CuBiSe2 (Pnma)

The starting structure is a calculated one from the Open Quantum Materials Database.

How was it computed?
We optimised the atoms and lattice with plane-wave r2SCAN in our DFT code, keeping the symmetry. For comparison we relaxed it with PBEsol (our DFT code) and the machine-learned potential SevenNet-l3i5+D3(BJ).

Computing times, on virtual CPUs of a shared AMD EPYC server
Method | k-points | One run
r2SCAN (our DFT code) | 4×6×2 | 82 s on 2 CPUs
r2SCAN (VASP) | 4×6×2 | not given
PBEsol (our DFT code) | 4×6×2 | 70 s on 1 CPU
MS-B86bl (VASP) | 4×6×2 | not given
r2SCAN+SOC (our DFT code) | 4×6×2 | 1.8 min on 12 CPUs
HSE06 (our DFT code) | 2×3×1 | 47 s on 2 CPUs
SevenNet-l3i5+D3(BJ) | n/a | under 1 s on 1 CPU
One run is the wall time to compute the 16-atom cell from scratch, at fixed geometry with those k-points, plus any analysis of its bands, orbitals and charges, which differs between methods. Semilocal runs correct the energies, forces and stresses of HSE06 (our DFT code) for a coarse k-mesh, and a single run's time leaves them out.

What does the calculation predict?
Formation energy (eV/atom): r2SCAN gives −0.308, PBEsol gives −0.240, SevenNet-l3i5+D3(BJ) gives −0.238
Bulk modulus (GPa): PBEsol gives 53, SevenNet-l3i5+D3(BJ) gives 51
Shear modulus (GPa): PBEsol gives 20, SevenNet-l3i5+D3(BJ) gives 12

What is known of its stability?
At 0 K, PBEsol finds no imaginary vibration at the zone centre.

Where are the atoms?
data_CuBiSe2
_symmetry_space_group_name_H-M 'Pnma'
_symmetry_Int_Tables_number 62
_cell_length_a 6.536
_cell_length_b 4.106
_cell_length_c 14.973
_cell_angle_alpha 90
_cell_angle_beta 90
_cell_angle_gamma 90
loop_
_atom_site_label
_atom_site_fract_x
_atom_site_fract_y
_atom_site_fract_z
Cu1 0.2447 0.25 0.1708
Se1 0.1389 0.25 0.5998
Se2 0.3786 0.25 0.3218
Bi1 0.2355 0.25 0.9401

Cu has 4 Se at 2.40 to 2.43 Å; Bi has 3 Se at 2.70 to 2.81 Å.